Relaxed structures: Na3In3SeS5

Hydrostatic pressure was applied to Na3In3SeS5. The atoms and the lattice relaxed at each pressure.

Na3In3SeS5 (P31m), relaxed in HSE06:
{"group": "P31m", "cell": {"a": 6.626, "c": 6.841}, "sites": [["In", "3c", 0, 0.6606, 0.4974], ["Na", "3c", 0, 0.6562, 0.0024], ["S", "2b", "1/3", "2/3", 0.7127], ["S", "3c", 0, 0.3325, 0.2834], ["Se", "1a", 0, 0, 0.7249]]}

Na3In3SeS5 (P31m), at 0.5 GPa, relaxed in HSE06:
{"group": "P31m", "cell": {"a": 6.608, "c": 6.811}, "sites": [["In", "3c", 0, 0.3393, 0.5026], ["Na", "3c", 0, 0.344, 0.9976], ["S", "2b", "1/3", "2/3", 0.2863], ["S", "3c", 0, 0.6676, 0.7176], ["Se", "1a", 0, 0, 0.274]]}

Na3In3SeS5 (P31m), at 0.5 GPa, relaxed in PBEsol:
{"group": "P31m", "cell": {"a": 6.577, "c": 6.782}, "sites": [["In", "3c", 0, 0.6608, 0.4974], ["Na", "3c", 0, 0.6557, 0.0025], ["S", "2b", "1/3", "2/3", 0.7154], ["S", "3c", 0, 0.332, 0.2806], ["Se", "1a", 0, 0, 0.7278]]}

Na3In3SeS5 (P31m), at 0.5 GPa, relaxed in r2SCAN:
{"group": "P31m", "cell": {"a": 6.614, "c": 6.793}, "sites": [["In", "3c", 0, 0.339, 0.5025], ["Na", "3c", 0, 0.3438, 0.9976], ["S", "2b", "1/3", "2/3", 0.2842], ["S", "3c", 0, 0.6676, 0.7197], ["Se", "1a", 0, 0, 0.272]]}

Na3In3SeS5 (P31m), at 1 GPa, relaxed in HSE06:
{"group": "P31m", "cell": {"a": 6.59, "c": 6.783}, "sites": [["In", "3c", 0, 0.6608, 0.4974], ["Na", "3c", 0, 0.6559, 0.0024], ["S", "2b", "1/3", "2/3", 0.7146], ["S", "3c", 0, 0.3323, 0.2815], ["Se", "1a", 0, 0, 0.7271]]}

Na3In3SeS5 (P31m), at 1 GPa, relaxed in PBEsol:
{"group": "P31m", "cell": {"a": 6.559, "c": 6.753}, "sites": [["In", "3c", 0, 0.6609, 0.4974], ["Na", "3c", 0, 0.6555, 0.0025], ["S", "2b", "1/3", "2/3", 0.7164], ["S", "3c", 0, 0.3319, 0.2796], ["Se", "1a", 0, 0, 0.7289]]}

Na3In3SeS5 (P31m), at 1 GPa, relaxed in r2SCAN:
{"group": "P31m", "cell": {"a": 6.597, "c": 6.765}, "sites": [["In", "3c", 0, 0.661, 0.4974], ["Na", "3c", 0, 0.6561, 0.0024], ["S", "2b", "1/3", "2/3", 0.7167], ["S", "3c", 0, 0.3323, 0.2794], ["Se", "1a", 0, 0, 0.729]]}

Na3In3SeS5 (P31m), at 1.5 GPa, relaxed in HSE06:
{"group": "P31m", "cell": {"a": 6.573, "c": 6.756}, "sites": [["In", "3c", 0, 0.6609, 0.4974], ["Na", "3c", 0, 0.6557, 0.0023], ["S", "2b", "1/3", "2/3", 0.7155], ["S", "3c", 0, 0.3322, 0.2806], ["Se", "1a", 0, 0, 0.7281]]}

Na3In3SeS5 (P31m), at 1.5 GPa, relaxed in PBEsol:
{"group": "P31m", "cell": {"a": 6.541, "c": 6.726}, "sites": [["In", "3c", 0, 0.661, 0.4974], ["Na", "3c", 0, 0.6554, 0.0024], ["S", "2b", "1/3", "2/3", 0.7174], ["S", "3c", 0, 0.3318, 0.2787], ["Se", "1a", 0, 0, 0.7299]]}

Na3In3SeS5 (P31m), at 1.5 GPa, relaxed in r2SCAN:
{"group": "P31m", "cell": {"a": 6.58, "c": 6.738}, "sites": [["In", "3c", 0, 0.3389, 0.4974], ["Na", "3c", 0, 0.3441, 0.0023], ["S", "2b", "1/3", "2/3", 0.7176], ["S", "3c", 0, 0.6678, 0.2785], ["Se", "1a", 0, 0, 0.73]]}

Na3In3SeS5 (P31m), at 2 GPa, relaxed in HSE06:
{"group": "P31m", "cell": {"a": 6.556, "c": 6.731}, "sites": [["In", "3c", 0, 0.6609, 0.4974], ["Na", "3c", 0, 0.6556, 0.0023], ["S", "2b", "1/3", "2/3", 0.7164], ["S", "3c", 0, 0.3321, 0.2797], ["Se", "1a", 0, 0, 0.729]]}

Na3In3SeS5 (P31m), at 2 GPa, relaxed in PBEsol:
{"group": "P31m", "cell": {"a": 6.525, "c": 6.7}, "sites": [["In", "3c", 0, 0.339, 0.5027], ["Na", "3c", 0, 0.3448, 0.9976], ["S", "2b", "1/3", "2/3", 0.2817], ["S", "3c", 0, 0.6683, 0.7222], ["Se", "1a", 0, 0, 0.2691]]}

Na3In3SeS5 (P31m), at 2 GPa, relaxed in r2SCAN:
{"group": "P31m", "cell": {"a": 6.564, "c": 6.713}, "sites": [["In", "3c", 0, 0.6612, 0.5026], ["Na", "3c", 0, 0.6558, 0.9977], ["S", "2b", "1/3", "2/3", 0.2815], ["S", "3c", 0, 0.3321, 0.7223], ["Se", "1a", 0, 0, 0.2691]]}
